Relaxed structures from a DFT study of Ta on Al's site in Al2O3 (R-3c)

They can include metastable forms and reference structures, such as a clean host or a free molecule. Learned potentials proposed many of the starting structures, and made any amorphous part.

A periodic cell (Al31O48Ta, charge +2), relaxed in r2SCAN:
80
Lattice="-4.7595 -8.2436 0 -9.5189 0 0 -4.7595 -2.7479 -8.6638" pbc="T T T"
Al -9.55 -8.181 -8.475
Al -7.178 -4.186 -8.476
Al -11.824 -4.127 -8.475
Al -14.276 -8.246 -8.424
O -13.362 -9.622 -7.582
O -8.588 -9.547 -7.596
O -11.171 -8.383 -7.571
O -15.924 -8.348 -7.583
O -13.542 -6.766 -7.582
O -8.792 -6.755 -7.595
O -10.968 -5.497 -7.595
O -6.19 -5.487 -7.574
O -13.485 -4.278 -7.594
O -8.79 -4.24 -7.594
O -6.477 -2.668 -7.599
O -11.187 -2.622 -7.573
Ta -4.756 -2.75 -6.781
Al -11.878 -6.858 -6.744
Al -7.156 -6.863 -6.745
Al -9.514 -2.771 -6.744
Al -9.517 -5.498 -6.259
Al -16.553 -9.564 -6.231
Al -11.997 -9.556 -6.23
Al -14.278 -5.615 -6.229
O -14.963 -9.73 -5.403
O -10.298 -9.725 -5.385
O -12.648 -8.096 -5.403
O -7.878 -8.145 -5.425
O -15.219 -6.908 -5.404
O -10.442 -6.871 -5.422
O -12.628 -5.592 -5.423
O -7.864 -5.611 -5.423
O -5.467 -4.059 -5.39
O -10.243 -4.009 -5.422
O -8.042 -2.756 -5.426
O -12.787 -2.708 -5.387
Al -9.514 -8.211 -4.555
Al -11.867 -4.141 -4.554
Al -7.167 -4.138 -4.554
Al -14.276 -8.245 -4.537
Al -11.899 -6.868 -4.085
Al -7.137 -6.875 -4.085
Al -9.514 -2.748 -4.084
Al -4.758 -2.747 -3.969
O -8.784 -6.98 -3.251
O -11.168 -5.39 -3.25
O -6.412 -5.386 -3.25
O -8.598 -4.121 -3.251
O -3.83 -4.131 -3.252
O -6.418 -2.863 -3.251
O -4.023 -1.254 -3.252
O -10.973 -8.241 -3.25
O -6.214 -8.245 -3.241
O -13.548 -6.982 -3.241
O -11.164 -2.864 -3.249
O -8.787 -1.263 -3.241
Al -9.517 -5.497 -2.419
Al -4.762 -5.507 -2.424
Al -7.144 -1.366 -2.423
Al -2.365 -1.374 -2.422
Al -14.276 -8.244 -1.922
Al -9.509 -8.24 -1.928
Al -11.896 -4.133 -1.927
Al -7.145 -4.118 -1.927
O -7.861 -8.365 -1.089
O -12.627 -8.346 -1.059
O -10.226 -6.76 -1.088
O -5.495 -6.767 -1.059
O -12.829 -5.498 -1.087
O -8.068 -5.479 -1.087
O -10.255 -4.252 -1.088
O -5.493 -4.226 -1.099
O -7.862 -2.629 -1.087
O -3.111 -2.648 -1.1
O -10.428 -1.377 -1.059
O -5.669 -1.375 -1.099
Al -11.858 -6.847 -0.284
Al -7.177 -6.849 -0.284
Al -9.517 -2.795 -0.283
Al -4.757 -2.75 -0.249

A periodic cell (Al31O48Ta, atomic moments summing to 1.6 μB), relaxed in r2SCAN:
80
Lattice="-4.7595 -8.2436 0 -9.5189 0 0 -4.7595 -2.7479 -8.6638" pbc="T T T"
Al -11.843 -4.134 -8.457
Al -14.274 -8.245 -8.425
Al -9.52 -8.205 -8.443
Al -7.172 -4.156 -8.443
O -8.461 -9.428 -7.655
O -13.394 -9.602 -7.574
O -11.168 -8.359 -7.578
O -15.881 -8.319 -7.577
O -13.54 -6.805 -7.576
O -8.778 -6.735 -7.591
O -10.958 -5.512 -7.592
O -6.205 -5.493 -7.578
O -13.431 -4.422 -7.643
O -8.808 -4.237 -7.588
O -11.172 -2.633 -7.584
O -6.61 -2.627 -7.634
Ta -4.752 -2.769 -6.82
Al -11.891 -6.868 -6.743
Al -7.136 -6.865 -6.741
Al -9.524 -2.751 -6.742
Al -16.625 -9.578 -6.268
Al -11.951 -9.592 -6.252
Al -9.519 -5.496 -6.261
Al -14.274 -5.548 -6.249
O -14.997 -9.728 -5.407
O -12.638 -8.122 -5.403
O -7.87 -8.126 -5.41
O -15.205 -6.889 -5.402
O -10.44 -6.867 -5.417
O -12.621 -5.609 -5.411
O -7.874 -5.613 -5.414
O -10.249 -4.011 -5.418
O -8.065 -2.752 -5.41
O -10.309 -9.689 -5.342
O -5.501 -4.117 -5.315
O -12.755 -2.708 -5.341
Al -14.281 -8.246 -4.559
Al -9.519 -8.226 -4.562
Al -11.883 -4.132 -4.557
Al -7.161 -4.139 -4.557
Al -11.9 -6.87 -4.091
Al -7.136 -6.874 -4.089
Al -9.519 -2.747 -4.092
Al -4.769 -2.756 -4.04
O -8.791 -6.979 -3.256
O -11.162 -5.384 -3.258
O -8.6 -4.13 -3.259
O -10.984 -8.233 -3.232
O -6.216 -8.247 -3.242
O -13.549 -6.982 -3.245
O -6.421 -5.404 -3.219
O -3.827 -4.118 -3.242
O -11.153 -2.857 -3.229
O -6.415 -2.869 -3.241
O -8.791 -1.262 -3.247
O -4.035 -1.261 -3.244
Al -9.518 -5.498 -2.414
Al -4.75 -5.498 -2.411
Al -7.144 -1.381 -2.415
Al -2.38 -1.368 -2.411
Al -14.275 -8.244 -1.92
Al -9.525 -8.243 -1.934
Al -11.888 -4.114 -1.933
Al -7.134 -4.134 -1.931
O -12.624 -8.357 -1.072
O -7.881 -8.359 -1.113
O -10.24 -6.756 -1.094
O -5.483 -6.765 -1.063
O -12.808 -5.476 -1.127
O -8.066 -5.497 -1.089
O -10.241 -4.24 -1.095
O -5.484 -4.234 -1.089
O -7.855 -2.655 -1.122
O -3.108 -2.637 -1.088
O -10.429 -1.37 -1.057
O -5.672 -1.38 -1.092
Al -7.168 -6.867 -0.258
Al -11.879 -6.836 -0.267
Al -9.493 -2.784 -0.26
Al -4.756 -2.753 -0.242

A periodic cell (Al31O48Ta, charge -2, atomic moments summing to 1.5 μB), relaxed in r2SCAN:
80
Lattice="-4.7595 -8.2436 0 -9.5189 0 0 -4.7595 -2.7479 -8.6638" pbc="T T T"
Al -14.277 -8.244 -8.45
Al -9.529 -8.193 -8.445
Al -7.179 -4.159 -8.447
Al -11.85 -4.137 -8.446
O -13.435 -9.58 -7.595
O -8.408 -9.325 -7.585
O -15.854 -8.304 -7.596
O -11.183 -8.348 -7.594
O -13.542 -6.846 -7.596
O -8.777 -6.72 -7.613
O -10.953 -5.526 -7.613
O -6.216 -5.511 -7.595
O -13.393 -4.54 -7.589
O -8.829 -4.239 -7.613
O -11.156 -2.626 -7.595
O -6.754 -2.621 -7.59
Ta -4.759 -2.746 -6.956
Al -11.905 -6.875 -6.746
Al -7.131 -6.874 -6.746
Al -9.519 -2.74 -6.746
Al -9.519 -5.496 -6.294
Al -16.616 -9.574 -6.241
Al -11.955 -9.604 -6.242
Al -14.262 -5.553 -6.242
O -14.992 -9.73 -5.42
O -10.322 -9.664 -5.375
O -12.635 -8.121 -5.42
O -7.885 -8.101 -5.438
O -15.206 -6.883 -5.42
O -10.431 -6.861 -5.441
O -12.591 -5.609 -5.438
O -7.88 -5.605 -5.441
O -5.509 -4.109 -5.377
O -10.245 -4.024 -5.442
O -8.079 -2.78 -5.438
O -12.723 -2.716 -5.377
Al -9.525 -8.227 -4.586
Al -11.881 -4.124 -4.585
Al -7.149 -4.137 -4.586
Al -14.278 -8.243 -4.392
Al -4.759 -2.748 -4.152
Al -11.907 -6.866 -4.116
Al -7.138 -6.879 -4.117
Al -9.511 -2.743 -4.116
O -10.969 -8.225 -3.261
O -6.294 -8.248 -3.342
O -8.8 -6.969 -3.276
O -13.514 -6.91 -3.342
O -11.155 -5.38 -3.276
O -6.431 -5.386 -3.262
O -8.601 -4.137 -3.276
O -3.838 -4.116 -3.278
O -11.156 -2.875 -3.26
O -6.404 -2.862 -3.278
O -8.747 -1.326 -3.342
O -4.035 -1.265 -3.278
Al -4.749 -5.556 -2.467
Al -7.196 -1.355 -2.467
Al -2.333 -1.334 -2.467
Al -9.519 -5.496 -2.432
Al -9.527 -8.262 -1.966
Al -11.911 -4.107 -1.965
Al -7.121 -4.119 -1.966
O -7.881 -8.356 -1.14
O -12.506 -8.336 -1.126
O -10.232 -6.756 -1.112
O -5.568 -6.666 -1.126
O -12.814 -5.486 -1.139
O -8.071 -5.484 -1.112
O -10.253 -4.25 -1.112
O -5.485 -4.218 -1.107
O -7.863 -2.649 -1.14
O -3.126 -2.644 -1.107
O -10.484 -1.488 -1.123
O -5.668 -1.387 -1.108
Al -14.277 -8.243 -0.848
Al -4.761 -2.749 -0.274
Al -7.216 -6.859 -0.237
Al -11.849 -6.81 -0.236
Al -9.491 -2.821 -0.237

A periodic cell (Al31O48Ta, charge -4), relaxed in r2SCAN:
80
Lattice="-4.7595 -8.2436 0 -9.5189 0 0 -4.7595 -2.7479 -8.6638" pbc="T T T"
Al -14.325 -8.258 -8.443
Al -9.559 -8.251 -8.403
Al -11.902 -4.163 -8.422
O -11.356 -10.539 -7.785
O -11.271 -8.164 -7.813
Al -6.857 -4.053 -7.812
O -6.193 -5.756 -7.65
O -13.493 -9.578 -7.575
O -8.558 -9.576 -7.614
O -15.947 -8.406 -7.591
O -13.531 -6.853 -7.585
O -8.787 -6.762 -7.57
O -10.914 -5.47 -7.595
O -13.464 -4.457 -7.586
O -8.747 -4.204 -7.554
O -11.18 -2.671 -7.614
Al -11.846 -6.861 -6.771
Al -7.15 -6.958 -6.721
Al -9.577 -2.715 -6.726
Ta -5.007 -2.855 -6.456
Al -16.715 -9.661 -6.258
Al -11.947 -9.617 -6.287
Al -14.225 -5.673 -6.289
Al -9.482 -5.469 -6.248
O -10.317 -9.143 -5.797
O -15.092 -9.733 -5.394
O -12.67 -8.141 -5.41
O -7.857 -8.133 -5.405
O -15.212 -7.001 -5.426
O -10.42 -6.769 -5.393
O -12.551 -5.688 -5.439
O -7.815 -5.591 -5.432
O -10.251 -4.037 -5.401
O -12.622 -2.826 -5.383
O -8.265 -2.649 -5.385
O -5.209 -4.558 -5.066
Al -6.898 -3.864 -5.139
Al -14.309 -8.303 -4.552
Al -9.513 -8.209 -4.61
Al -11.884 -4.187 -4.554
Al -11.91 -6.902 -4.13
Al -7.121 -6.824 -4.078
Al -9.545 -2.793 -4.056
Al -4.771 -2.838 -3.986
O -11.007 -8.263 -3.257
O -8.83 -6.963 -3.309
O -11.186 -5.414 -3.25
O -4.058 -1.267 -3.265
O -6.224 -8.266 -3.217
O -13.542 -6.998 -3.249
O -8.68 -4.124 -3.203
O -3.768 -4.149 -3.178
O -11.151 -2.857 -3.176
O -6.442 -2.879 -3.201
O -8.814 -1.273 -3.223
O -6.428 -5.504 -3.097
Al -9.546 -5.495 -2.432
Al -4.758 -5.506 -2.394
Al -7.157 -1.407 -2.399
Al -2.416 -1.363 -2.26
Al -7.163 -4.155 -2.055
Al -9.549 -8.243 -1.969
Al -14.305 -8.255 -1.899
Al -11.91 -4.108 -1.902
O -7.935 -8.251 -1.217
O -12.643 -8.386 -1.082
O -10.304 -6.776 -1.12
O -5.453 -6.748 -1.098
O -12.807 -5.505 -1.082
O -8.15 -5.485 -1.143
O -10.273 -4.266 -1.082
O -5.46 -4.199 -1.127
O -7.87 -2.674 -1.101
O -3.139 -2.658 -1.117
O -5.686 -1.37 -1.089
O -10.439 -1.362 -1.006
Al -7.199 -6.797 -0.381
Al -11.934 -6.888 -0.229
Al -9.515 -2.783 -0.247
Al -4.706 -2.729 -0.249

A periodic cell (Al31O48Ta, charge -3, atomic moments summing to 0.8 μB), relaxed in r2SCAN:
80
Lattice="-4.7595 -8.2436 0 -9.5189 0 0 -4.7595 -2.7479 -8.6638" pbc="T T T"
Al -9.526 -8.16 -8.461
Al -7.181 -4.173 -8.454
Al -14.271 -8.299 -8.45
Al -12.043 -4.006 -8.214
O -6.665 -2.635 -7.653
O -13.364 -9.602 -7.602
O -8.439 -9.295 -7.602
O -15.863 -8.304 -7.608
O -11.151 -8.35 -7.597
O -13.54 -6.956 -7.581
O -8.815 -6.695 -7.609
O -6.293 -5.556 -7.603
O -10.995 -5.468 -7.586
O -8.82 -4.229 -7.608
O -11.009 -2.534 -7.617
O -13.541 -4.758 -7.453
Ta -4.622 -2.835 -7.001
Al -11.912 -6.884 -6.753
Al -7.169 -6.896 -6.76
Al -9.456 -2.725 -6.739
Al -16.59 -9.602 -6.279
Al -11.876 -9.628 -6.275
Al -9.521 -5.488 -6.294
Al -14.292 -5.62 -6.139
O -7.878 -8.119 -5.45
O -10.414 -6.866 -5.453
O -8.036 -2.786 -5.45
O -14.961 -9.728 -5.41
O -10.253 -9.711 -5.408
O -12.599 -8.157 -5.418
O -15.233 -6.925 -5.407
O -12.57 -5.635 -5.41
O -7.879 -5.609 -5.429
O -5.497 -4.117 -5.351
O -10.223 -4.019 -5.424
O -12.664 -2.727 -5.345
Al -9.51 -8.245 -4.606
Al -11.86 -4.143 -4.564
Al -7.135 -4.139 -4.568
Al -14.262 -8.267 -4.386
Al -4.742 -2.752 -4.158
Al -11.892 -6.886 -4.118
Al -7.134 -6.89 -4.112
Al -9.501 -2.74 -4.108
O -13.537 -6.878 -3.412
O -6.287 -8.258 -3.337
O -10.922 -8.239 -3.319
O -8.786 -6.966 -3.284
O -11.145 -5.389 -3.272
O -6.426 -5.391 -3.251
O -8.593 -4.129 -3.267
O -3.831 -4.116 -3.271
O -6.4 -2.855 -3.262
O -8.728 -1.335 -3.335
O -4.016 -1.27 -3.286
O -11.141 -2.881 -3.24
Al -4.743 -5.566 -2.464
Al -2.332 -1.332 -2.456
Al -9.509 -5.497 -2.427
Al -7.177 -1.32 -2.415
Al -9.527 -8.258 -1.98
Al -11.916 -4.089 -1.951
Al -7.135 -4.079 -1.943
O -12.487 -8.117 -1.391
O -7.887 -8.348 -1.156
O -10.208 -6.741 -1.125
O -5.519 -6.693 -1.105
O -8.05 -5.487 -1.123
O -12.822 -5.443 -1.136
O -10.255 -4.259 -1.114
O -5.509 -4.198 -1.091
O -7.907 -2.606 -1.101
O -3.163 -2.631 -1.111
O -10.507 -1.49 -1.109
O -5.697 -1.344 -1.13
Al -14.174 -8.295 -0.859
Al -7.181 -6.872 -0.261
Al -11.863 -6.82 -0.264
Al -4.829 -2.686 -0.27
Al -9.53 -2.859 -0.193

A periodic cell (Al31O48Ta, charge -1, atomic moments summing to 2.2 μB), relaxed in r2SCAN:
80
Lattice="-4.7595 -8.2436 0 -9.5189 0 0 -4.7595 -2.7479 -8.6638" pbc="T T T"
Al -14.276 -8.245 -8.425
Al -9.523 -8.217 -8.437
Al -11.867 -4.131 -8.437
Al -7.157 -4.143 -8.436
O -13.415 -9.593 -7.577
O -8.441 -9.397 -7.648
O -11.172 -8.35 -7.587
O -15.873 -8.316 -7.577
O -13.54 -6.824 -7.578
O -8.781 -6.735 -7.591
O -10.957 -5.516 -7.591
O -6.216 -5.505 -7.586
O -13.43 -4.479 -7.648
O -8.811 -4.239 -7.59
O -11.16 -2.634 -7.587
O -6.68 -2.613 -7.648
Ta -4.754 -2.749 -6.786
Al -11.899 -6.873 -6.743
Al -7.134 -6.873 -6.743
Al -9.518 -2.745 -6.743
Al -16.637 -9.599 -6.266
Al -11.924 -9.612 -6.265
Al -14.268 -5.523 -6.266
Al -9.517 -5.497 -6.267
O -14.992 -9.726 -5.404
O -12.638 -8.125 -5.404
O -7.866 -8.124 -5.407
O -15.2 -6.885 -5.405
O -10.439 -6.86 -5.415
O -12.616 -5.616 -5.406
O -7.876 -5.617 -5.415
O -10.235 -4.018 -5.415
O -8.069 -2.755 -5.406
O -10.351 -9.637 -5.301
O -5.517 -4.15 -5.3
O -12.681 -2.707 -5.302
Al -14.277 -8.245 -4.56
Al -9.52 -8.22 -4.559
Al -11.872 -4.133 -4.559
Al -7.159 -4.14 -4.558
Al -11.903 -6.873 -4.094
Al -7.132 -6.876 -4.094
Al -4.757 -2.75 -4.109
Al -9.515 -2.743 -4.094
O -8.792 -6.975 -3.26
O -11.159 -5.384 -3.261
O -8.6 -4.132 -3.26
O -10.989 -8.219 -3.215
O -6.214 -8.247 -3.243
O -13.549 -6.982 -3.242
O -6.423 -5.411 -3.214
O -3.827 -4.115 -3.247
O -11.136 -2.86 -3.214
O -6.405 -2.872 -3.246
O -8.787 -1.26 -3.243
O -4.039 -1.261 -3.247
Al -9.517 -5.498 -2.411
Al -4.747 -5.493 -2.413
Al -7.139 -1.386 -2.414
Al -2.386 -1.369 -2.413
Al -14.276 -8.244 -1.892
Al -9.533 -8.246 -1.937
Al -11.889 -4.108 -1.937
Al -7.127 -4.136 -1.937
O -12.619 -8.359 -1.072
O -7.893 -8.356 -1.135
O -10.245 -6.754 -1.096
O -5.489 -6.754 -1.071
O -12.802 -5.474 -1.137
O -8.065 -5.498 -1.096
O -10.24 -4.24 -1.095
O -5.481 -4.232 -1.088
O -7.854 -2.663 -1.136
O -3.112 -2.637 -1.089
O -10.443 -1.379 -1.071
O -5.677 -1.381 -1.088
Al -7.175 -6.877 -0.258
Al -11.885 -6.835 -0.257
Al -9.491 -2.778 -0.256
Al -4.756 -2.749 -0.241

A periodic cell (Al31O48Ta, charge +1, atomic moments summing to 0.8 μB), relaxed in r2SCAN:
80
Lattice="-4.7595 -8.2436 0 -9.5189 0 0 -4.7595 -2.7479 -8.6638" pbc="T T T"
Al -7.177 -4.183 -8.475
Al -11.845 -4.129 -8.459
Al -14.277 -8.25 -8.426
Al -9.524 -8.199 -8.448
O -13.364 -9.616 -7.577
O -8.522 -9.508 -7.62
O -11.165 -8.377 -7.57
O -15.903 -8.335 -7.579
O -13.538 -6.798 -7.579
O -8.781 -6.743 -7.591
O -10.96 -5.504 -7.594
O -6.199 -5.489 -7.577
O -13.452 -4.366 -7.608
O -8.791 -4.235 -7.592
O -6.515 -2.656 -7.621
O -11.172 -2.629 -7.579
Ta -4.798 -2.771 -6.792
Al -11.88 -6.861 -6.744
Al -7.143 -6.863 -6.741
Al -9.518 -2.76 -6.745
Al -16.593 -9.57 -6.259
Al -9.515 -5.494 -6.259
Al -11.976 -9.56 -6.223
Al -14.264 -5.583 -6.249
O -14.984 -9.729 -5.408
O -10.307 -9.687 -5.356
O -12.645 -8.101 -5.397
O -7.87 -8.134 -5.415
O -15.209 -6.894 -5.405
O -10.44 -6.862 -5.418
O -12.619 -5.602 -5.415
O -7.865 -5.608 -5.419
O -5.472 -4.097 -5.356
O -10.246 -4.006 -5.422
O -8.048 -2.753 -5.421
O -12.801 -2.716 -5.395
Al -9.516 -8.212 -4.56
Al -11.881 -4.132 -4.562
Al -7.157 -4.138 -4.554
Al -14.282 -8.243 -4.548
Al -11.9 -6.865 -4.083
Al -7.137 -6.873 -4.087
Al -9.516 -2.747 -4.09
Al -4.771 -2.742 -4.012
O -8.788 -6.978 -3.251
O -11.166 -5.382 -3.253
O -8.6 -4.124 -3.257
O -3.832 -4.119 -3.253
O -11.165 -2.858 -3.25
O -4.028 -1.256 -3.251
O -10.979 -8.233 -3.237
O -6.214 -8.244 -3.24
O -13.551 -6.981 -3.24
O -6.415 -5.394 -3.235
O -6.417 -2.866 -3.245
O -8.79 -1.262 -3.246
Al -9.518 -5.495 -2.415
Al -4.755 -5.5 -2.414
Al -7.145 -1.372 -2.416
Al -2.374 -1.37 -2.424
Al -14.275 -8.245 -1.916
Al -9.52 -8.24 -1.928
Al -11.892 -4.124 -1.931
Al -7.138 -4.127 -1.929
O -12.627 -8.356 -1.069
O -7.869 -8.362 -1.097
O -10.237 -6.758 -1.086
O -5.489 -6.768 -1.058
O -12.819 -5.487 -1.103
O -8.067 -5.489 -1.09
O -10.247 -4.24 -1.09
O -5.488 -4.234 -1.089
O -7.856 -2.645 -1.107
O -3.114 -2.645 -1.099
O -10.431 -1.38 -1.064
O -5.671 -1.377 -1.094
Al -11.88 -6.851 -0.268
Al -7.171 -6.855 -0.275
Al -9.496 -2.784 -0.265
Al -4.762 -2.752 -0.247

A periodic cell (Al31O48Ta, charge -3, atomic moments summing to 0.8 μB), relaxed in r2SCAN:
80
Lattice="-4.7595 -8.2436 0 -9.5189 0 0 -4.7595 -2.7479 -8.6638" pbc="T T T"
Al -11.871 -4.128 -8.459
Al -14.302 -8.23 -8.449
Al -9.53 -8.194 -8.436
Al -6.901 -4.08 -7.992
O -11.328 -10.553 -7.81
O -11.185 -8.206 -7.658
O -6.164 -5.747 -7.683
O -13.45 -9.547 -7.591
O -8.563 -9.504 -7.607
O -15.926 -8.38 -7.59
O -13.498 -6.828 -7.595
O -8.768 -6.715 -7.588
O -10.907 -5.447 -7.61
O -13.432 -4.448 -7.633
O -8.752 -4.169 -7.569
O -11.192 -2.638 -7.592
Al -11.84 -6.81 -6.765
Al -7.132 -6.926 -6.742
Al -9.556 -2.675 -6.74
Ta -4.982 -2.876 -6.612
Al -16.711 -9.615 -6.258
Al -11.922 -9.533 -6.319
Al -14.217 -5.617 -6.301
Al -9.481 -5.44 -6.268
O -10.324 -9.383 -5.466
O -7.805 -5.557 -5.456
O -15.072 -9.704 -5.405
O -12.645 -8.088 -5.414
O -7.852 -8.091 -5.415
O -15.194 -6.941 -5.432
O -10.398 -6.784 -5.419
O -12.53 -5.628 -5.444
O -10.247 -3.991 -5.417
O -8.203 -2.613 -5.423
Al -6.895 -3.896 -5.26
O -12.731 -2.741 -5.331
O -5.171 -4.454 -5.062
Al -14.289 -8.258 -4.563
Al -9.489 -8.157 -4.578
Al -11.869 -4.126 -4.543
Al -11.893 -6.852 -4.122
Al -7.098 -6.784 -4.086
Al -9.502 -2.755 -4.073
Al -4.733 -2.784 -4.046
O -13.528 -6.954 -3.258
O -8.799 -6.922 -3.305
O -11.159 -5.369 -3.26
O -6.385 -2.81 -3.288
O -4.04 -1.236 -3.268
O -10.985 -8.184 -3.227
O -6.204 -8.226 -3.23
O -8.651 -4.088 -3.221
O -3.752 -4.09 -3.168
O -11.132 -2.819 -3.199
O -8.788 -1.229 -3.245
O -6.396 -5.456 -3.125
Al -9.514 -5.452 -2.433
Al -4.738 -5.467 -2.409
Al -7.126 -1.361 -2.437
Al -2.397 -1.329 -2.303
Al -7.131 -4.107 -2.108
Al -9.534 -8.203 -1.96
Al -14.28 -8.215 -1.912
Al -11.886 -4.071 -1.903
O -7.911 -8.241 -1.216
O -7.832 -2.636 -1.151
O -12.626 -8.343 -1.081
O -10.271 -6.738 -1.105
O -5.441 -6.706 -1.101
O -12.791 -5.462 -1.087
O -8.094 -5.443 -1.134
O -10.239 -4.238 -1.102
O -5.46 -4.171 -1.117
O -3.094 -2.604 -1.088
O -5.666 -1.335 -1.093
O -10.415 -1.334 -1.018
Al -7.179 -6.785 -0.396
Al -9.471 -2.772 -0.277
Al -4.696 -2.696 -0.26
Al -11.917 -6.845 -0.231

A periodic cell (Al75O114Ta, charge +2), relaxed in r2SCAN:
190
Lattice="7.1392 9.6176 4.3319 11.8987 -1.3739 -4.3319 -4.7595 10.9915 -4.3319" pbc="T T T"
O 7.932 8.093 -7.604
O 5.423 9.694 -7.605
O 8.063 11.066 -7.604
Ta 7.14 9.618 -6.779
Al 7.137 6.745 -6.233
Al 4.653 11.057 -6.233
Al 9.628 11.051 -6.234
O 8.785 4.243 -5.42
O 6.204 5.461 -5.402
O 10.971 5.507 -5.421
O 4.037 6.757 -5.422
O 8.784 6.773 -5.425
O 6.427 8.309 -5.389
O 1.664 8.354 -5.421
O 11.168 8.362 -5.422
O 3.854 9.616 -5.425
O 8.629 9.655 -5.389
O 1.662 10.88 -5.42
O 6.362 10.888 -5.389
O 11.206 10.886 -5.402
O 4.007 12.506 -5.402
O 8.781 12.464 -5.425
O 6.213 13.735 -5.422
O 10.971 13.729 -5.42
O 8.783 14.991 -5.421
Al 7.141 4.102 -4.557
Al 11.9 4.148 -4.582
Al 0.022 8.229 -4.582
Al 2.362 12.374 -4.557
Al 11.915 12.377 -4.557
Al 9.495 16.475 -4.582
Al 4.723 8.227 -4.541
Al 9.552 8.22 -4.541
Al 7.143 12.406 -4.541
Al 11.851 17.79 -4.15
Al 11.861 1.45 -4.15
Al 4.754 5.483 -4.082
Al 9.514 5.487 -4.091
Al -2.295 9.612 -4.15
Al 2.375 9.626 -4.091
Al 11.912 9.619 -4.082
Al 9.529 13.739 -4.091
Al 4.751 13.751 -4.081
Al 7.139 9.618 -3.952
O 8.057 -0.001 -3.253
O 12.621 2.865 -3.258
O 10.44 4.119 -3.257
O 3.107 5.386 -3.251
O 7.866 5.383 -3.252
O 12.625 5.385 -3.255
O 0.731 6.983 -3.255
O 5.486 6.981 -3.251
O 10.245 6.976 -3.251
O -1.45 8.247 -3.258
O 3.299 8.249 -3.251
O 12.82 8.241 -3.251
O 0.727 9.508 -3.258
O 10.249 9.504 -3.251
O 3.109 11.105 -3.252
O 5.683 12.367 -3.251
O 10.443 12.365 -3.252
O -1.649 13.632 -3.253
O 7.874 13.628 -3.251
O 5.491 15.225 -3.251
O 10.251 15.225 -3.258
O 15.01 15.221 -3.253
O 8.062 16.485 -3.255
O 10.247 17.741 -3.258
O 10.241 1.238 -3.239
O 7.87 2.854 -3.248
O 5.683 4.118 -3.243
O 8.066 8.237 -3.245
O 5.48 9.506 -3.245
O -1.668 11.121 -3.24
O 7.872 11.111 -3.245
O 12.631 11.106 -3.243
O 0.917 12.367 -3.248
O 3.105 13.629 -3.243
O 12.632 13.632 -3.248
O 12.845 16.494 -3.24
Al 4.759 2.75 -2.41
Al 9.516 2.768 -2.404
Al 14.27 2.767 -2.416
Al -2.359 6.867 -2.416
Al 2.377 6.869 -2.409
Al 7.135 6.855 -2.396
Al 11.9 6.867 -2.409
Al 0.019 10.984 -2.404
Al 4.749 11.002 -2.396
Al 9.534 10.995 -2.396
Al 14.276 10.99 -2.41
Al 2.382 15.112 -2.41
Al 7.141 15.116 -2.409
Al 11.883 15.1 -2.404
Al 9.507 19.218 -2.416
Al 4.775 0.002 -1.941
Al 2.38 4.131 -1.934
Al 7.136 4.121 -1.918
Al 11.892 4.126 -1.931
Al 0.007 8.247 -1.931
Al 4.754 8.24 -1.906
Al 9.525 8.241 -1.906
Al 14.27 8.24 -1.934
Al 2.381 12.368 -1.918
Al 7.139 12.372 -1.906
Al 11.901 12.363 -1.918
Al 16.649 12.378 -1.941
Al -0.006 16.473 -1.941
Al 4.767 16.482 -1.934
Al 9.519 16.479 -1.931
O 4.048 1.484 -1.09
O 1.449 2.752 -1.09
O 6.215 2.751 -1.079
O -0.738 4.024 -1.093
O 4.025 4.007 -1.082
O 8.79 4.016 -1.084
O 1.647 5.611 -1.089
O 6.409 5.608 -1.083
O 11.168 5.607 -1.089
O 15.922 5.592 -1.094
O 3.835 6.868 -1.085
O 8.595 6.87 -1.082
O 13.356 6.865 -1.089
O 1.651 8.134 -1.089
O 6.411 8.134 -1.086
O 11.173 8.131 -1.084
O 15.93 8.122 -1.09
O 4.032 9.73 -1.082
O 8.788 9.729 -1.086
O 13.555 9.726 -1.082
O 1.463 10.988 -1.084
O 6.219 10.99 -1.086
O 10.977 10.989 -1.083
O 15.729 11.007 -1.09
O 4.032 12.255 -1.083
O 8.79 12.252 -1.082
O 13.548 12.25 -1.079
O 11.165 13.848 -1.084
O 1.655 13.851 -1.079
O 6.41 13.854 -1.084
O 3.838 15.119 -1.082
O 8.599 15.112 -1.089
O 1.641 16.362 -1.09
O 6.415 16.378 -1.089
O 4.039 17.979 -1.09
O 6.234 19.236 -1.093
Al 2.421 1.401 -0.289
Al 16.614 9.64 -0.289
Al 2.382 17.812 -0.289
Al 4.757 5.496 -0.248
Al 9.52 5.498 -0.244
Al 2.382 9.616 -0.244
Al 7.139 9.618 -0.244
Al 11.9 9.615 -0.248
Al 4.761 13.742 -0.248
Al 9.516 13.739 -0.244
Al 4.774 2.76 0.237
Al 2.378 6.871 0.234
Al 7.14 6.866 0.242
Al 11.898 6.867 0.234
Al 4.756 10.992 0.242
Al 9.522 10.994 0.242
Al 14.261 10.997 0.237
Al 2.384 15.095 0.237
Al 7.142 15.114 0.234
O 5.489 4.236 1.082
O 3.3 5.497 1.077
O 8.063 5.497 1.086
O 5.49 6.759 1.083
O 10.25 6.757 1.077
O 3.107 8.353 1.077
O 7.866 8.357 1.086
O 12.627 8.352 1.077
O 5.684 9.619 1.086
O 10.44 9.619 1.083
O 3.109 10.878 1.086
O 7.868 10.877 1.086
O 12.625 10.879 1.082
O 5.488 12.475 1.083
O 10.246 12.477 1.086
O 3.304 13.738 1.082
O 8.061 13.742 1.077
O 5.491 15.003 1.077
Al 4.754 8.242 1.896
Al 9.523 8.24 1.896
Al 7.141 12.37 1.896
Al 7.139 9.618 2.391
O 6.227 8.239 3.269
O 8.789 9.517 3.269
O 6.402 11.097 3.269
